Relaxed structures: Cd4S3Se

In Cd4S3Se, one S atom in 12 (site 2 of 2) was replaced by Cl or Br. All runs used one cell of 32 atoms, in which the atoms and the lattice relaxed.

Cd4S3Se (C2/m), relaxed in r2SCAN+rVV10:
{"group": "C2/m", "cell": {"a": 12.863, "b": 3.879, "c": 6.723, "beta": 100.05}, "sites": [["Cd", "4i", 0.125, 0, 0.3825], ["Cd", "4i", 0.1294, 0.5, 0.8687], ["S", "2d", 0, 0.5, 0.5], ["S", "4i", 0.2499, 0.5, 0.2528], ["Se", "2a", 0, 0, 0]]}

Cl substituting for S (site 2 of 2) in Cd4S3Se (C2/m), 1 in 12, relaxed in r2SCAN:
{"group": "P-1", "cell": {"a": 8.736, "b": 8.744, "c": 10.346, "alpha": 65.01, "beta": 75.4, "gamma": 72.55}, "sites": [["Cd", "2i", 0.0313, 0.7274, 0.337], ["Cd", "2i", 0.0951, 0.1421, 0.0301], ["Cd", "2i", 0.1655, 0.5955, 0.7062], ["Cd", "2i", 0.2183, 0.0233, 0.4128], ["Cd", "2i", 0.2967, 0.473, 0.0933], ["Cd", "2i", 0.3387, 0.9104, 0.7761], ["Cd", "2i", 0.4099, 0.3386, 0.4738], ["Cd", "2i", 0.4726, 0.7736, 0.1605], ["Cl", "1c", 0, 0.5, 0], ["S", "1f", 0.5, 0, 0.5], ["S", "2i", 0.0617, 0.9331, 0.6912], ["S", "2i", 0.1857, 0.8064, 0.0597], ["S", "2i", 0.2463, 0.2511, 0.752], ["S", "2i", 0.3169, 0.6874, 0.433], ["S", "2i", 0.4273, 0.5647, 0.8115], ["Se", "2i", 0.1252, 0.3755, 0.3725], ["Se", "2i", 0.3725, 0.1283, 0.1231]]}

Cl substituting for S (site 2 of 2) in Cd4S3Se (C2/m), 1 in 12, relaxed in PBEsol:
{"group": "P-1", "cell": {"a": 8.65, "b": 8.656, "c": 10.242, "alpha": 65.01, "beta": 89.93, "gamma": 72.55}, "sites": [["Cd", "2i", 0.0275, 0.5662, 0.1606], ["Cd", "2i", 0.0898, 0.6873, 0.4741], ["Cd", "2i", 0.1616, 0.8132, 0.776], ["Cd", "2i", 0.2035, 0.934, 0.0926], ["Cd", "2i", 0.2818, 0.0639, 0.4135], ["Cd", "2i", 0.3348, 0.1981, 0.7067], ["Cd", "2i", 0.4053, 0.3275, 0.0297], ["Cd", "2i", 0.4686, 0.4352, 0.3368], ["Cl", "1d", 0.5, 0, 0], ["S", "1b", 0, 0, 0.5], ["S", "2i", 0.0731, 0.1236, 0.811], ["S", "2i", 0.1832, 0.3803, 0.4327], ["S", "2i", 0.2535, 0.4974, 0.7516], ["S", "2i", 0.3142, 0.6345, 0.059], ["S", "2i", 0.4387, 0.8759, 0.691], ["Se", "2i", 0.1278, 0.2487, 0.1231], ["Se", "2i", 0.3748, 0.7519, 0.3721]]}

Cl substituting for S (site 2 of 2) in Cd4S3Se (C2/m), 1 in 12, relaxed in r2SCAN+rVV10:
{"group": "P-1", "cell": {"a": 8.692, "b": 8.706, "c": 10.296, "alpha": 65.0, "beta": 75.39, "gamma": 72.57}, "sites": [["Cd", "2i", 0.0313, 0.7275, 0.3373], ["Cd", "2i", 0.0949, 0.1426, 0.03], ["Cd", "2i", 0.1651, 0.5953, 0.7068], ["Cd", "2i", 0.2182, 0.023, 0.413], ["Cd", "2i", 0.2964, 0.473, 0.093], ["Cd", "2i", 0.3389, 0.9106, 0.7762], ["Cd", "2i", 0.41, 0.3388, 0.4736], ["Cd", "2i", 0.4719, 0.7737, 0.1604], ["Cl", "1c", 0, 0.5, 0], ["S", "1f", 0.5, 0, 0.5], ["S", "2i", 0.0612, 0.9328, 0.6914], ["S", "2i", 0.1861, 0.8063, 0.0597], ["S", "2i", 0.2465, 0.251, 0.7519], ["S", "2i", 0.3166, 0.6873, 0.4328], ["S", "2i", 0.4274, 0.5653, 0.811], ["Se", "2i", 0.1251, 0.3754, 0.3725], ["Se", "2i", 0.3725, 0.1286, 0.1229]]}

Br substituting for S (site 2 of 2) in Cd4S3Se (C2/m), 1 in 12, relaxed in r2SCAN:
{"group": "P-1", "cell": {"a": 8.759, "b": 8.768, "c": 10.373, "alpha": 65.01, "beta": 75.39, "gamma": 72.54}, "sites": [["Br", "1c", 0, 0.5, 0], ["Cd", "2i", 0.0311, 0.7271, 0.3367], ["Cd", "2i", 0.0973, 0.1364, 0.031], ["Cd", "2i", 0.1672, 0.5973, 0.7008], ["Cd", "2i", 0.2182, 0.0241, 0.4125], ["Cd", "2i", 0.3013, 0.4715, 0.0956], ["Cd", "2i", 0.338, 0.9109, 0.7754], ["Cd", "2i", 0.4099, 0.3378, 0.4744], ["Cd", "2i", 0.4744, 0.7738, 0.1598], ["S", "1f", 0.5, 0, 0.5], ["S", "2i", 0.0615, 0.935, 0.6896], ["S", "2i", 0.1865, 0.8065, 0.0594], ["S", "2i", 0.2469, 0.2506, 0.7513], ["S", "2i", 0.3175, 0.6879, 0.4316], ["S", "2i", 0.4276, 0.5652, 0.8102], ["Se", "2i", 0.1253, 0.3757, 0.3735], ["Se", "2i", 0.374, 0.1273, 0.1239]]}

Br substituting for S (site 2 of 2) in Cd4S3Se (C2/m), 1 in 12, relaxed in PBEsol:
{"group": "P-1", "cell": {"a": 8.67, "b": 8.676, "c": 10.264, "alpha": 65.0, "beta": 89.93, "gamma": 72.54}, "sites": [["Br", "1d", 0.5, 0, 0], ["Cd", "2i", 0.0259, 0.5671, 0.1596], ["Cd", "2i", 0.0896, 0.6877, 0.4745], ["Cd", "2i", 0.1621, 0.8136, 0.7752], ["Cd", "2i", 0.1987, 0.9333, 0.095], ["Cd", "2i", 0.2818, 0.0635, 0.4132], ["Cd", "2i", 0.3332, 0.2018, 0.7013], ["Cd", "2i", 0.4031, 0.3322, 0.0306], ["Cd", "2i", 0.4688, 0.4359, 0.3364], ["S", "1b", 0, 0, 0.5], ["S", "2i", 0.0728, 0.1244, 0.8098], ["S", "2i", 0.1824, 0.3807, 0.4314], ["S", "2i", 0.2532, 0.4978, 0.7516], ["S", "2i", 0.3132, 0.6343, 0.0597], ["S", "2i", 0.4388, 0.8756, 0.6903], ["Se", "2i", 0.1259, 0.2487, 0.1241], ["Se", "2i", 0.3743, 0.7508, 0.3739]]}

Br substituting for S (site 2 of 2) in Cd4S3Se (C2/m), 1 in 12, relaxed in r2SCAN+rVV10:
{"group": "P-1", "cell": {"a": 8.712, "b": 8.726, "c": 10.319, "alpha": 65.0, "beta": 75.39, "gamma": 72.56}, "sites": [["Br", "1c", 0, 0.5, 0], ["Cd", "2i", 0.0314, 0.7272, 0.3368], ["Cd", "2i", 0.0972, 0.1369, 0.0309], ["Cd", "2i", 0.1668, 0.5972, 0.7012], ["Cd", "2i", 0.2182, 0.0238, 0.4127], ["Cd", "2i", 0.301, 0.4715, 0.0954], ["Cd", "2i", 0.3381, 0.911, 0.7755], ["Cd", "2i", 0.4099, 0.338, 0.4743], ["Cd", "2i", 0.474, 0.7738, 0.1596], ["S", "1f", 0.5, 0, 0.5], ["S", "2i", 0.0613, 0.9347, 0.6898], ["S", "2i", 0.1868, 0.8064, 0.0594], ["S", "2i", 0.2468, 0.2506, 0.7513], ["S", "2i", 0.3174, 0.6879, 0.4314], ["S", "2i", 0.4275, 0.5654, 0.8101], ["Se", "2i", 0.1254, 0.3757, 0.3735], ["Se", "2i", 0.3739, 0.1272, 0.124]]}
